Relaxed structures: PdNi3GeSi3

One point defect at a time was put into PdNi3GeSi3: Ge vacancy; Pd vacancy. The perfect cell has 32 atoms. Its lattice was held, and the atoms relaxed.

PdNi3GeSi3 (Pm), relaxed in r2SCAN:
{"group": "Pm", "cell": {"a": 5.309, "b": 3.377, "c": 5.801, "beta": 90.28}, "sites": [["Ge", "1b", 0.8055, 0.5, 0.4331], ["Ni", "1a", 0.4976, 0, 0.3082], ["Ni", "1b", 0.0009, 0.5, 0.8057], ["Ni", "1b", 0.4858, 0.5, 0.6978], ["Pd", "1a", 0.01, 0, 0.1801], ["Si", "1a", 0.1919, 0, 0.5924], ["Si", "1a", 0.6739, 0, 0.9114], ["Si", "1b", 0.3343, 0.5, 0.0713]]}

A neutral Ge vacancy in PdNi3GeSi3 (Pm), 32-atom cell, relaxed in r2SCAN:
31
Lattice="-5.295 0 5.7883 5.3229 0 5.8143 -5.309 6.7532 -0.013" pbc="T T T"
Ni -2.744 1.688 1.721
Ni -2.728 5.05 1.739
Si 1.04 0.024 2.385
Si -4.349 3.336 2.377
Ge -1.05 1.688 3.286
Ge -6.32 4.997 3.29
Ge -1.011 5.133 3.303
Ni -2.661 3.387 4.01
Ni -7.97 6.743 3.997
Ni -2.677 6.684 4.028
Pd -5.231 3.244 4.698
Pd 0.043 3.395 4.741
Pd -5.266 6.735 4.728
Si 1.808 1.688 5.305
Si -3.487 1.688 5.427
Si -3.564 5.02 5.376
Si -8.873 5.11 5.363
Si -7.034 3.362 6.234
Si 3.584 0.015 6.26
Si -1.65 0.02 6.39
Si -1.65 3.356 6.39
Ni -5.309 1.688 6.922
Ni 0.073 1.688 6.886
Ni -5.287 5.027 6.914
Ni 0.022 5.103 6.927
Ni -2.714 5.08 7.541
Ni -2.648 1.688 7.586
Si 0.973 0.04 8.191
Si -4.255 3.352 8.173
Ni -2.663 3.446 9.83
Pd 0.092 0.133 10.513

A neutral Ge vacancy in PdNi3GeSi3 (Pm), 32-atom cell, relaxed in PBEsol:
31
Lattice="-5.2829 0 5.7387 5.3126 0 5.7662 -5.2977 6.7466 -0.0137" pbc="T T T"
Ni -2.75 1.687 1.722
Ni -2.733 5.039 1.736
Si -4.346 3.337 2.342
Si 1.04 0.029 2.354
Ge -1.044 1.687 3.272
Ge -6.305 4.999 3.276
Ge -1.007 5.121 3.29
Ni -7.948 6.741 3.948
Ni -2.65 3.379 3.962
Ni -2.657 6.691 3.982
Pd -5.22 3.225 4.652
Pd 0.054 3.393 4.71
Pd -5.244 6.727 4.697
Si 1.798 1.687 5.255
Si -3.558 5.012 5.31
Si -8.856 5.108 5.296
Si -3.47 1.687 5.383
Si 3.583 0.017 6.222
Si -7.012 3.356 6.195
Si -1.64 0.015 6.356
Si -1.64 3.358 6.356
Ni 0.057 1.687 6.825
Ni -5.287 5.009 6.839
Ni -5.306 1.687 6.854
Ni 0.011 5.111 6.852
Ni -2.718 5.081 7.488
Ni -2.626 1.687 7.555
Si 0.967 0.036 8.108
Si -4.242 3.345 8.093
Ni -2.642 3.429 9.734
Pd 0.093 0.148 10.418

A neutral Pd vacancy in PdNi3GeSi3 (Pm), 32-atom cell, relaxed in r2SCAN:
31
Lattice="-5.295 0 5.7883 5.3229 0 5.8143 -5.309 6.7532 -0.013" pbc="T T T"
Ni -2.717 5.113 1.74
Ni -2.711 1.66 1.752
Si -4.258 3.367 2.348
Si 0.998 0 2.423
Ge -1.016 5.023 3.293
Ge -6.29 5.246 3.341
Ge -0.981 1.507 3.354
Ni -2.686 0 4.032
Ni 2.646 0 4.029
Ni -2.661 3.369 4.023
Pd 0.046 3.281 4.743
Pd -5.263 3.473 4.73
Si -3.568 5.116 5.345
Si 1.741 1.637 5.358
Si -3.546 1.702 5.389
Si -8.855 5.051 5.376
Si -1.588 0 6.183
Si 3.586 0 6.291
Si -7.033 3.375 6.315
Si -1.724 3.378 6.328
Ni -5.296 1.712 6.91
Ni 0.014 1.657 6.914
Ni 0.013 5.042 6.923
Ni -5.295 5.096 6.901
Ni -2.704 1.641 7.541
Ni -2.697 5.093 7.553
Si -4.244 3.386 8.15
Si 1.01 0 8.166
Ge -1.002 1.731 9.094
Ni -2.647 3.384 9.824
Pd 0.069 0 10.542

A neutral Pd vacancy in PdNi3GeSi3 (Pm), 32-atom cell, relaxed in PBEsol:
31
Lattice="-5.2829 0 5.7387 5.3126 0 5.7662 -5.2977 6.7466 -0.0137" pbc="T T T"
Ni -2.714 5.122 1.732
Ni -2.714 1.66 1.753
Si -4.251 3.373 2.317
Si 0.99 0 2.394
Ge -1.011 5.021 3.276
Ge -6.273 5.234 3.337
Ge -0.976 1.513 3.351
Ni -2.681 0 3.979
Ni 2.651 0 3.981
Ni -2.646 3.369 3.976
Pd 0.056 3.291 4.713
Pd -5.241 3.456 4.699
Si 1.731 1.625 5.299
Si -3.538 1.701 5.329
Si -8.835 5.046 5.316
Si -3.567 5.121 5.285
Si -1.561 0 6.12
Si 3.589 0 6.261
Si -7.015 3.37 6.279
Si -1.717 3.377 6.293
Ni -5.297 1.705 6.843
Ni 0.006 1.662 6.844
Ni -5.291 5.084 6.83
Ni 0.001 5.042 6.857
Ni -2.699 1.624 7.484
Ni -2.699 5.087 7.506
Si 1.003 0 8.083
Si -4.236 3.374 8.07
Ge -0.996 1.726 9.028
Ni -2.631 3.378 9.728
Pd 0.078 0 10.461
